Hf9V4As (P63/mmc)

The starting structure is that of Hf9W4P (P63/mmc), with W replaced by V, and P replaced by As.

VASP relaxed the atoms and the lattice in PBE, with PBE PAW potentials (V_pv, As, Hf_pv), a 520 eV cutoff, Gaussian smearing of 0.1 eV and 4×4×3 k-points along the computed cell's own vectors. The spins are collinear and spin–orbit coupling is left out, so no moment has an orbital part. An atom's moment is the part within a sphere round it, so the atoms' moments needn't add up to the cell's.

Computing times, on virtual CPUs of a shared server
Method | k-points | Work | Runs | Total CPU time
PBE (VASP) | 4×4×3 | 1 cell of 28 atoms, relaxed | 4 | 7.4 h
A total includes any relaxation, mostly from another method's geometry, and further runs for band edges, spin states, other properties or references, whose cells and meshes can differ.

The PBE formation energy is against the pure elements, each relaxed by the same method, and has no fitted corrections. In a test on known compounds, such values lay typically 0.05 eV per atom from measured enthalpies, and over 0.18 in one case of ten. It doesn't show whether the crystal is stable against other compounds.

Property | Method and value
Net spin moment of the 28-atom cell | PBE gives 0.00 μB
Formation energy | PBE gives −0.153 eV/atom
Volume | PBE gives 19.52 Å³ per atom

In PBE the state given has no atom with a moment of 0.1 μB or more, and no gap or one of under 0.1 eV. Its spins started with sizes of 2.5 μB on V. The crystal was first relaxed from a start with parallel spins, and two other patterns of signs were then tried at that geometry. Both ended with much the same moments as the first. An order that wasn't tried may lie lower. The relaxation kept the symmetry of the atoms and their starting spins. Any distortions of under 0.02 Å were then averaged out.

The crystal is hexagonal (P63/mmc). Its 28-atom cell in POSCAR format:
Hf9V4As
1.0
8.5538 0 0
-4.2769 7.4078 0
0 0 8.6247
V As Hf
8 2 18
Direct
0.8932 0.1068 0.25
0.8932 0.7864 0.25
0.2136 0.1068 0.25
0.1068 0.8932 0.75
0.1068 0.2136 0.75
0.7864 0.8932 0.75
0 0 0.5
0 0 0
0.3333 0.6667 0.25
0.6667 0.3333 0.75
0.1945 0.8055 0.4546
0.1945 0.3889 0.4546
0.6111 0.8055 0.4546
0.8055 0.1945 0.5454
0.8055 0.6111 0.5454
0.3889 0.1945 0.5454
0.8055 0.1945 0.9546
0.8055 0.6111 0.9546
0.3889 0.1945 0.9546
0.1945 0.8055 0.0454
0.1945 0.3889 0.0454
0.6111 0.8055 0.0454
0.5404 0.4596 0.25
0.5404 0.0808 0.25
0.9192 0.4596 0.25
0.4596 0.5404 0.75
0.4596 0.9192 0.75
0.0808 0.5404 0.75

Spin moments in μB, in the same order of atoms:
PBE: 0.00 0.00 0.00 0.00 0.00 0.00 0.00 0.00 0.00 0.00 0.00 0.00 0.00 0.00 0.00 0.00 0.00 0.00 0.00 0.00 0.00 0.00 0.00 0.00 0.00 0.00 0.00 0.00